Crystal record: WZrS4 (Cmm2)

This crystal was derived from WMoS4 (Cmm2) by replacing Mo by Zr.

How was it computed?
Structure relaxed by r2SCAN+D3(BJ) in the program VASP. Also run on that structure: the hybrid HSE06+D3(BJ) (VASP) and LDA (Quantum ESPRESSO). Relaxed separately: rev-vdW-DF2 (VASP).

Computing times, on virtual CPUs of a shared Intel Xeon server
Method | k-points | One run
r2SCAN+D3(BJ) (VASP) | 11×7×11 | not given
r2SCAN+D3(BJ) (GPAW) | 11×7×11 | 7.7 min on 8 CPUs
rev-vdW-DF2 (VASP) | 11×7×11 | not given
LDA (Quantum ESPRESSO) | 11×7×11 | not given
rSCAN (GPAW) | 11×7×11 | 19 min on 4 CPUs
HSE06+D3(BJ) (VASP) | 10×6×10 | not given
One run is the wall time to compute the 6-atom cell from scratch, at fixed geometry with those k-points, plus any analysis of its bands, orbitals and charges, which differs between methods. HSE06+D3(BJ) (VASP) takes its exact exchange from every second k-point along each axis.

A machine-learned potential finds that this structure, once disturbed, distorts and gains at least 9 meV per atom. The formation energy's elemental references include the S8 molecule. HSE06+D3(BJ) tends to make a metal's bands too wide and its moments too large, so a GGA is often nearer to measurement. The density of states is a broadened average over interpolated bands, and can be 20% or more from the value at the Fermi level itself.

What does the calculation predict?
Property | Method and value
Formation energy (eV/atom) | r2SCAN+D3(BJ) gives −1.186, rev-vdW-DF2 gives −1.133
Volume per atom (Å³) | r2SCAN+D3(BJ) gives 20.25, rev-vdW-DF2 gives 20.06
Density of states at E_F (states/eV per atom) | r2SCAN+D3(BJ) gives 0.47, HSE06+D3(BJ) gives 0.23, rev-vdW-DF2 gives 0.61, LDA gives 0.59

It has no band gap in r2SCAN+D3(BJ), and the states at the Fermi level are mainly W d and S p. It has none in HSE06+D3(BJ) either.

Where are the atoms?
The crystal is orthorhombic (Cmm2). Its primitive cell in POSCAR format:
WZrS4
1.0
3.329 0 0
0 0 5.8782
1.6645 -6.2099 0
S Zr W
4 1 1
Direct
0.1297 0.3178 0.7406
0.8703 0.3178 0.2594
0.3784 0.8483 0.2431
0.6216 0.8483 0.7569
0.5 0.484 0
0 0.0107 0